Relaxed structures: Sn2SiGe3

In Sn2SiGe3, every Sn atom was replaced by Ti or Pb. Each began in the structure of Sn2SiGe3, and the atoms and the lattice relaxed within its symmetry.

Ti2SiGe3 (P3m1), unstable to distortion according to a learned potential, relaxed in PBE (GPAW):
{"group": "P3m1", "cell": {"a": 3.986, "c": 10.525}, "sites": [["Ge", "1a", 0, 0, 0.7465], ["Ge", "1a", 0, 0, 0.9857], ["Ge", "1c", "2/3", "1/3", 0.3315], ["Si", "1b", "1/3", "2/3", 0.6707], ["Ti", "1b", "1/3", "2/3", 0.4262], ["Ti", "1c", "2/3", "1/3", 0.0893]]}

Pb2SiGe3 (P3m1), held on the lattice of Sn2SiGe3, relaxed in PBE (GPAW):
{"group": "P3m1", "cell": {"a": 4.249, "c": 10.443}, "sites": [["Ge", "1a", 0, 0, 0.7456], ["Ge", "1a", 0, 0, 0.9802], ["Ge", "1c", "2/3", "1/3", 0.333], ["Pb", "1b", "1/3", "2/3", 0.4304], ["Pb", "1c", "2/3", "1/3", 0.077], ["Si", "1b", "1/3", "2/3", 0.6838]]}
